Relaxed structures: In2Ga3As5

Films of In2Ga3As5 with (100) faces were cut to different thicknesses. Each has the bulk's composition, and bare surfaces. Indices refer to the conventional cell of the ordered crystal (C2). On the cubic axes of the simpler crystal in which Ga and In aren't told apart, (100) is of the type {310}. The in-plane lattice was held at the bulk's, and all atoms relaxed.

The (100) surface of In2Ga3As5 (C2), 4.6 Å film, relaxed in PBEsol (GPAW):
10
Lattice="9.217 0 0 0 5.846 0 0 0 16.6868" pbc="T T F"
As 5.371 2.365 6.566
As 3.759 4.361 6.619
In 1.657 0.318 7.418
Ga 4.629 0.447 8.343
Ga 2.375 3.078 8.266
As 0.021 4.154 8.343
Ga 6.883 3.078 8.421
In 7.601 0.318 9.269
As 3.888 2.365 10.12
As 5.5 4.361 10.068

The (100) surface of In2Ga3As5 (C2), 9.2 Å film, relaxed in PBEsol (GPAW):
20
Lattice="9.217 0 0 0 5.846 0 0 0 21.3002" pbc="T T F"
As 4.959 2.711 6.765
In 0.446 5.297 6.964
As 3.332 4.58 7.305
Ga 6.995 3.354 7.988
As 0.024 2.247 8.071
Ga 4.545 0.735 8.34
Ga 1.972 3.533 9.154
As 6.518 5.381 9.267
In 8.575 0.876 10.267
As 3.534 1.977 10.262
In 5.312 3.799 11.033
As 1.137 4.9 11.039
As 7.37 2.458 12.034
Ga 2.699 0.61 12.146
Ga 0.126 3.658 12.961
As 4.647 5.17 13.229
Ga 6.893 0.431 13.312
As 1.339 1.657 13.995
In 4.225 2.374 14.336
As 8.928 5.634 14.536

The (100) surface of In2Ga3As5 (C2), 13.8 Å film, relaxed in PBEsol (GPAW):
30
Lattice="9.217 0 0 0 5.846 0 0 0 25.9136" pbc="T T F"
As 4.925 2.66 6.737
In 0.476 5.233 6.885
As 3.299 4.52 7.343
Ga 6.993 3.295 7.922
As 0.054 2.256 8.043
Ga 4.533 0.673 8.312
As 6.504 5.293 9.223
Ga 1.951 3.538 9.252
In 8.539 0.816 10.158
As 3.57 1.944 10.222
In 5.475 3.609 11.026
As 1.072 4.965 11.127
Ga 2.745 0.641 12.122
As 7.452 2.193 12.089
Ga 0.041 3.63 12.957
As 4.65 5.174 12.957
Ga 6.555 0.641 13.792
As 1.847 2.193 13.825
As 8.228 4.965 14.787
In 3.825 3.609 14.888
As 5.73 1.944 15.692
In 0.761 0.816 15.755
Ga 7.349 3.538 16.662
As 2.796 5.293 16.691
Ga 4.767 0.673 17.601
As 0.029 2.256 17.871
Ga 2.307 3.295 17.992
As 6.001 4.52 18.571
In 8.824 5.233 19.029
As 4.374 2.66 19.177

The (100) surface of In2Ga3As5 (C2), 18.5 Å film, relaxed in PBEsol (GPAW):
40
Lattice="9.217 0 0 0 5.846 0 0 0 30.5271" pbc="T T F"
As 4.918 2.642 6.712
In 0.44 5.22 6.904
As 3.286 4.503 7.315
Ga 6.98 3.261 7.911
As 0.03 2.21 8.073
Ga 4.528 0.654 8.288
Ga 1.941 3.514 9.225
As 6.498 5.268 9.199
In 8.513 0.775 10.196
As 3.575 1.939 10.193
In 5.472 3.609 11.025
As 1.078 4.924 11.113
Ga 2.756 0.617 12.073
As 7.409 2.162 12.118
Ga 0.023 3.582 12.929
As 4.667 5.194 12.955
As 1.826 2.12 13.782
Ga 6.54 0.664 13.898
In 3.774 3.564 14.783
As 8.275 4.961 14.751
In 0.938 0.641 15.745
As 5.654 2.038 15.776
Ga 7.39 3.587 16.629
As 2.886 5.043 16.745
Ga 4.689 0.659 17.598
As 0.045 2.271 17.572
As 6.52 5.085 18.409
Ga 1.956 3.54 18.454
As 3.634 2.001 19.414
In 8.457 0.686 19.503
In 5.417 3.698 20.331
As 1.137 4.862 20.334
Ga 2.771 0.591 21.302
As 7.431 2.345 21.328
Ga 0.185 3.577 22.239
As 4.682 5.133 22.454
Ga 6.949 0.338 22.616
As 1.426 1.58 23.213
In 4.272 2.297 23.623
As 9.011 5.565 23.815
